Relaxed structures: ZrP2

Films of ZrP2 with (010) faces were cut to different thicknesses. Each has the bulk's composition, and bare surfaces. The in-plane lattice was held at the bulk's, and all atoms relaxed.

ZrP2 (Pnma), relaxed in PBEsol (GPAW):
{"group": "Pnma", "cell": {"a": 6.413, "b": 3.479, "c": 8.723}, "sites": [["P", "4c", 0.0968, 0.75, 0.6424], ["P", "4c", 0.1128, 0.75, 0.0398], ["Zr", "4c", 0.2226, 0.75, 0.3366]]}

The (010) surface of ZrP2 (Pnma), 3.5 Å film, relaxed in PBEsol (GPAW):
12
Lattice="8.7226 0 0 0 6.4127 0 0 0 14.7391" pbc="T T F"
P 0.722 1.449 6.339
P 3.639 4.656 6.339
P 5.774 1.174 6.377
P 7.31 4.381 6.377
Zr 3.201 0.966 6.812
Zr 1.161 4.172 6.812
Zr 7.562 2.24 7.927
Zr 5.522 5.447 7.927
P 5.083 1.757 8.4
P 1.413 2.032 8.362
P 8.001 4.963 8.4
P 2.949 5.238 8.362

The (010) surface of ZrP2 (Pnma), 5.2 Å film, relaxed in PBEsol (GPAW):
18
Lattice="8.7226 0 0 0 6.4127 0 0 0 16.4782" pbc="T T F"
P 0.698 1.349 6.299
P 3.663 4.555 6.299
P 5.774 1.008 6.554
P 7.31 4.215 6.554
Zr 3.269 0.752 6.735
Zr 1.092 3.959 6.735
P 1.547 1.927 8.239
Zr 7.563 1.978 8.239
P 4.93 2.262 8.239
P 2.814 5.134 8.239
Zr 5.521 5.184 8.239
P 8.154 5.468 8.239
Zr 3.269 0.752 9.744
Zr 1.092 3.959 9.744
P 5.774 1.008 9.924
P 7.31 4.215 9.924
P 0.698 1.349 10.18
P 3.663 4.555 10.18

The (010) surface of ZrP2 (Pnma), 7.0 Å film, relaxed in PBEsol (GPAW):
24
Lattice="8.7226 0 0 0 6.4127 0 0 0 18.2173" pbc="T T F"
P 0.498 0.424 6.36
P 3.864 3.631 6.36
P 5.549 0.832 6.537
P 7.535 4.038 6.537
Zr 2.94 1.197 6.745
Zr 1.421 4.403 6.745
Zr 7.489 1.818 8.079
P 4.809 2.335 8.077
Zr 5.595 5.025 8.079
P 8.275 5.541 8.077
P 1.389 2.47 8.455
P 2.972 5.677 8.455
P 5.751 0.736 9.762
P 7.333 3.942 9.762
P 0.448 0.871 10.141
Zr 3.127 1.388 10.138
P 3.913 4.078 10.141
Zr 1.234 4.594 10.138
Zr 7.301 2.01 11.472
Zr 5.783 5.216 11.472
P 1.188 2.375 11.68
P 3.173 5.581 11.68
P 4.859 2.782 11.858
P 8.225 5.988 11.858
